Relaxed structures: Ge2SSe

In a sheet of Ge2SSe, every Ge atom was replaced by Cd, Sn or Pb. Each began in the structure of Ge2SSe, and the atoms and the in-plane lattice relaxed within its symmetry.

A sheet of Ge2SSe, relaxed in LDA (GPAW):
8
Lattice="7.9015 0 0 0 3.8239 0 0 0 15.7636" pbc="T T F"
Se 1.122 0 6.551
Ge 7.218 1.912 6.65
S 5.038 0 6.71
Ge 3.386 1.912 6.748
Ge 1.291 0 9.043
Ge 5.365 0 9.045
S 7.021 1.912 9.001
Se 3.085 1.912 9.225

A sheet of Cd2SSe, unstable to distortion according to a learned potential, relaxed in LDA (GPAW):
8
Lattice="7.4875 0 0 0 3.7473 0 0 0 15.8812" pbc="T T F"
Se 1.167 0 6.291
S 4.902 0 6.498
Cd 6.727 1.874 6.759
Cd 3.081 1.874 6.85
Cd 1.117 0 9.012
Cd 4.959 0 9.104
S 6.784 1.874 9.364
Se 3.031 1.874 9.572

A sheet of Sn2SSe, relaxed in LDA (GPAW):
8
Lattice="8.1951 0 0 0 4.1052 0 0 0 15.8399" pbc="T T F"
Sn 7.379 2.053 6.495
Se 1.241 0 6.588
Sn 3.43 2.053 6.578
S 5.336 0 6.78
S 7.379 2.053 9.033
Se 3.291 2.053 9.242
Sn 1.234 0 9.257
Sn 5.483 0 9.313

A sheet of Pb2SSe, relaxed in LDA (GPAW):
8
Lattice="8.387 0 0 0 4.1957 0 0 0 16.1317" pbc="T T F"
Se 1.304 0 6.648
Pb 7.524 2.098 6.637
Pb 3.469 2.098 6.701
S 5.498 0 6.834
S 7.592 2.098 9.278
Pb 1.234 0 9.411
Pb 5.566 0 9.475
Se 3.399 2.098 9.463
